Relaxed structures: BiSbTe3

One point defect at a time was put into BiSbTe3: Te vacancy (next to 6 Sb); Bi vacancy. The perfect cell has 30 atoms. Its lattice was held, and the atoms relaxed.

BiSbTe3 (C2/m), relaxed in PBE+D3(BJ) (Quantum ESPRESSO):
{"group": "C2/m", "cell": {"a": 7.498, "b": 4.329, "c": 20.1, "beta": 97.14}, "sites": [["Bi", "4i", 0.2009, 0, 0.6026], ["Sb", "4i", 0.1988, 0.5, 0.0967], ["Te", "2a", 0, 0, 0], ["Te", "2d", 0, 0.5, 0.5], ["Te", "4i", 0.1026, 0, 0.309], ["Te", "4i", 0.1059, 0.5, 0.8187]]}

A neutral Te vacancy (next to 6 Sb) in BiSbTe3 (C2/m), 30-atom cell, relaxed in PBE+D3(BJ) (Quantum ESPRESSO):
{"group": "C2/m", "cell": {"a": 7.498, "b": 12.987, "c": 20.1, "beta": 97.14}, "sites": [["Bi", "4i", 0.1992, 0, 0.6021], ["Bi", "8j", 0.2025, 0.3343, 0.6041], ["Sb", "4i", 0.2089, 0.5, 0.0928], ["Sb", "8j", 0.1909, 0.1608, 0.0922], ["Te", "2d", 0, 0.5, 0.5], ["Te", "4g", 0, 0.3337, 0], ["Te", "4h", 0, 0.1678, 0.5], ["Te", "4i", 0.0998, 0.5, 0.8232], ["Te", "4i", 0.1005, 0, 0.3045], ["Te", "8j", 0.1027, 0.334, 0.3088], ["Te", "8j", 0.1114, 0.1714, 0.8227]]}

A neutral Bi vacancy in BiSbTe3 (C2/m), 30-atom cell, relaxed in PBE+D3(BJ) (Quantum ESPRESSO):
29
Lattice="0 -7.498 0 6.4935 -3.749 0 2.1645 1.2497 19.9439" pbc="T T T"
Sb 6.449 -6.298 1.939
Sb 4.264 -2.513 1.939
Sb 2.143 -6.261 1.988
Te 6.431 -8.788 3.658
Te 4.294 -5.019 3.671
Te 2.099 -1.283 3.658
Te 4.302 -7.52 6.184
Te 2.132 -3.762 6.184
Te 6.428 -3.787 6.177
Bi 6.488 -6.303 8.045
Bi 2.187 -6.235 7.974
Bi 4.279 -2.477 8.045
Te 4.304 -5.013 9.927
Te 6.486 -8.802 10.021
Te 2.114 -1.229 10.021
Bi 4.48 -7.47 12.084
Bi 2.264 -3.632 12.084
Te 6.573 -6.064 13.678
Te 4.528 -2.523 13.678
Te 2.462 -6.077 14.072
Te 4.22 -5.062 16.143
Te 6.458 -8.725 16.208
Te 2.166 -1.292 16.208
Sb 4.306 -7.57 17.933
Sb 2.09 -3.733 17.933
Sb 6.606 -3.684 17.953
Te 6.429 -6.267 19.886
Te 4.28 -2.546 19.886
Te 8.607 -2.529 19.881
